Relaxed structures: ZnAc2O4

In ZnAc2O4, a fraction x of the Zn atoms was replaced by Cd. Every composition used one cell of 14 atoms with 2 of these sites, and the atoms and the lattice relaxed.

ZnAc2O4 (I4/mmm), relaxed in HSE06 (VASP):
{"group": "I4/mmm", "cell": {"a": 3.96, "c": 13.231}, "sites": [["Ac", "4e", 0, 0, 0.3635], ["O", "4c", 0, 0.5, 0], ["O", "4e", 0, 0, 0.1783], ["Zn", "2a", 0, 0, 0]]}

ZnAc2O4 (I4/mmm), relaxed in SG4 (VASP):
{"group": "I4/mmm", "cell": {"a": 3.939, "c": 13.152}, "sites": [["Ac", "4e", 0, 0, 0.3636], ["O", "4c", 0, 0.5, 0], ["O", "4e", 0, 0, 0.178], ["Zn", "2a", 0, 0, 0]]}

ZnCdAc4O8 (Cmmm), unstable to distortion according to a learned potential, relaxed in PBEsol (VASP) (doubtful: it relaxed to a cell whose proportions differ from the given one's by over 8%):
{"group": "Cmmm", "cell": {"a": 5.759, "b": 13.095, "c": 5.751}, "sites": [["Ac", "4i", 0, 0.3643, 0], ["Ac", "4j", 0, 0.137, 0.5], ["Cd", "2a", 0, 0, 0], ["O", "4i", 0, 0.1829, 0], ["O", "4j", 0, 0.3182, 0.5], ["O", "8o", 0.2386, 0.5, 0.2606], ["Zn", "2c", 0, 0.5, 0.5]]}

ZnCdAc4O8 (Cmmm), unstable to distortion according to a learned potential, relaxed in r2SCAN (VASP):
{"group": "Cmmm", "cell": {"a": 5.794, "b": 13.219, "c": 5.784}, "sites": [["Ac", "4i", 0, 0.3639, 0], ["Ac", "4j", 0, 0.1373, 0.5], ["Cd", "2a", 0, 0, 0], ["O", "4i", 0, 0.1825, 0], ["O", "4j", 0, 0.318, 0.5], ["O", "8o", 0.2383, 0.5, 0.2606], ["Zn", "2c", 0, 0.5, 0.5]]}

ZnCdAc4O8 (Cmmm), unstable to distortion according to a learned potential, relaxed in SG4 (VASP):
{"group": "Cmmm", "cell": {"a": 5.762, "b": 13.069, "c": 5.753}, "sites": [["Ac", "4i", 0, 0.3644, 0], ["Ac", "4j", 0, 0.137, 0.5], ["Cd", "2a", 0, 0, 0], ["O", "4i", 0, 0.1831, 0], ["O", "4j", 0, 0.3181, 0.5], ["O", "8o", 0.2386, 0.5, 0.2606], ["Zn", "2c", 0, 0.5, 0.5]]}

CdAc2O4 (Fmmm), relaxed in HSE06 (VASP):
{"group": "Fmmm", "cell": {"a": 6.006, "b": 6.007, "c": 13.016}, "sites": [["Ac", "8i", 0, 0, 0.364], ["Cd", "4a", 0, 0, 0], ["O", "8e", 0.25, 0.25, 0], ["O", "8i", 0, 0, 0.1868]]}

CdAc2O4 (started in Fmmm), relaxed in PBEsol (VASP) (doubtful: it relaxed to a cell whose proportions differ from the given one's by over 8%):
{"group": "I4/mmm", "cell": {"a": 4.225, "c": 12.961}, "sites": [["Ac", "4e", 0, 0, 0.3644], ["Cd", "2a", 0, 0, 0], ["O", "4c", 0, 0.5, 0], ["O", "4e", 0, 0, 0.1864]]}

CdAc2O4 (started in Fmmm), relaxed in r2SCAN (VASP):
{"group": "I4/mmm", "cell": {"a": 4.252, "c": 13.078}, "sites": [["Ac", "4e", 0, 0, 0.3639], ["Cd", "2a", 0, 0, 0], ["O", "4c", 0, 0.5, 0], ["O", "4e", 0, 0, 0.1863]]}

CdAc2O4 (started in Fmmm), relaxed in SG4 (VASP):
{"group": "I4/mmm", "cell": {"a": 4.227, "c": 12.939}, "sites": [["Ac", "4e", 0, 0, 0.3645], ["Cd", "2a", 0, 0, 0], ["O", "4c", 0, 0.5, 0], ["O", "4e", 0, 0, 0.1866]]}
